PdPt2Si3 (P4mm)

This crystal was built from PdNi2Si3 (Pmm2; itself made from NiSi by substitution) by replacing Ni by Pt.

Method
We optimised the atoms and lattice with plane-wave LDA in VASP, keeping the symmetry. For comparison we relaxed it with the machine-learned potential SevenNet-l3i5.

Computing times, on virtual CPUs of a shared server
Method | k-points | One run
LDA (VASP) | 10×10×2 | 2.1 min on 2 CPUs
TPSS (VASP) | 10×10×2 | 4.9 min on 6 CPUs
SevenNet-l3i5 | n/a | 1 s on 1 CPU
One run is the wall time to compute the 12-atom cell from scratch, at fixed geometry with those k-points, plus any analysis of its bands, orbitals and charges, which differs between methods.

The density of states is a broadened average over interpolated bands, and can be 20% or more from the value at the Fermi level itself.

Structure
The crystal is tetragonal (P4mm). Its primitive cell in POSCAR format:
PdPt2Si3
1.0
3.3825 0 0
0 0 -3.3825
0 14.767 0
Si Pt Pd
6 4 2
Direct
0 0 0.0546
0.5 0.5 0.2775
0 0 0.3884
0.5 0.5 0.6123
0 0 0.7217
0.5 0.5 0.9454
0 0 0.2241
0 0 0.5578
0.5 0.5 0.4411
0 0 0.8902
0.5 0.5 0.1099
0.5 0.5 0.777

Properties
Formation energy (eV/atom): LDA gives −0.644, SevenNet-l3i5 gives −0.549
Volume per atom (Å³): LDA gives 14.08, SevenNet-l3i5 gives 14.79
Bulk modulus (GPa): SevenNet-l3i5 gives 183
Density of states within 0.4 eV of E_F (states/eV per atom): LDA gives 0.18

It has no band gap in LDA.

Stability
At 0 K, SevenNet-l3i5 finds it unstable, with imaginary vibration in a supercell of 48 atoms (down to 55i cm⁻¹).